Crystal record: Ti4Pt4SnPb3 (P-43m)

Ti4Pt4SnPb3 was built from TiPtSn (F-43m) by replacing 75% of the Sn by Pb in an ordered pattern.

The geometry is from PBEsol (VASP, 450 eV cutoff) under symmetry constraints. Values from the machine-learned potential MACE-MPA-0 follow a separate relaxation.

Computing times, on virtual CPUs of a shared server
Method | k-points | One run
PBEsol (VASP) | 4×4×4 | 2.7 min on 1 CPU
MACE-MPA-0 | n/a | under 1 s on 1 CPU
One run is the wall time to compute the 12-atom cell from scratch, at fixed geometry with those k-points, plus any analysis of its bands, orbitals and charges, which differs between methods.

Spin-orbit coupling is left out of the properties listed below, though the crystal holds Pb and Pt.

The crystal is cubic (P-43m). Its primitive cell in extended XYZ format, in Å:
12
Lattice="0 0 -6.2313 4.4062 -4.4062 0 -4.4062 -4.4062 0" pbc="T T T"
Ti 0 0 0
Ti 0 -4.406 0
Ti -2.203 -2.203 -3.116
Ti 2.203 -2.203 -3.116
Pb 0 -4.406 -3.116
Pb 0 0 -3.116
Pb 2.203 -2.203 0
Sn -2.203 -2.203 0
Pt -0.038 -2.203 -1.531
Pt 0.038 -6.609 -1.531
Pt -2.203 -4.368 -4.7
Pt 2.203 -4.444 -4.7

At 0 K, PBEsol finds no imaginary vibration at the zone centre.

Property | PBEsol | MACE-MPA-0
Band gap (eV) | 0.77 | n/a
Formation energy (eV/atom) | −0.597 | −0.584
Volume per atom (Å³) | 20.16 | 20.99
Bulk modulus (GPa) | 140 | 118
Harmonic-mean electron mass (m_e) | 0.654 | n/a
Harmonic-mean hole mass (m_e) | 0.65 | n/a
Shear modulus (GPa) | 50 | 38
Debye temperature from elasticity (K) | 252 | 222

In PBEsol the gap is direct in this ordered cell; the valence edge is mainly Ti d; the conduction edge is mainly Ti d.